Relaxed structures: V3Co

In V3Co, one Co atom in 8 was replaced by Al, Mn or Ni. All runs used one cell of 32 atoms, in which the atoms and the lattice relaxed.

V3Co (Pm-3n), relaxed in PBE (VASP):
{"group": "Pm-3n", "cell": {"a": 4.648}, "sites": [["Co", "2a", 0, 0, 0], ["V", "6d", 0, 0.25, 0.5]]}

Al substituting for Co in V3Co (Pm-3n), 1 in 8, relaxed in PBE (VASP):
{"group": "Im-3", "cell": {"a": 9.332}, "sites": [["Al", "2a", 0, 0, 0], ["Co", "6b", 0, 0, 0.5], ["Co", "8c", 0.25, 0.25, 0.25], ["V", "24g", 0, 0.2506, 0.376], ["V", "24g", 0, 0.2528, 0.1276]]}

Mn substituting for Co in V3Co (Pm-3n), 1 in 8, relaxed in PBE (VASP):
{"group": "Im-3", "cell": {"a": 9.301}, "sites": [["Co", "6b", 0, 0, 0.5], ["Co", "8c", 0.25, 0.25, 0.25], ["Mn", "2a", 0, 0, 0], ["V", "24g", 0, 0.2488, 0.1252], ["V", "24g", 0, 0.2503, 0.3756]]}

Ni substituting for Co in V3Co (Pm-3n), 1 in 8, relaxed in PBE (VASP):
{"group": "Im-3", "cell": {"a": 9.302}, "sites": [["Co", "6b", 0, 0, 0.5], ["Co", "8c", 0.25, 0.25, 0.25], ["Ni", "2a", 0, 0, 0], ["V", "24g", 0, 0.2501, 0.3749], ["V", "24g", 0, 0.2515, 0.1251]]}
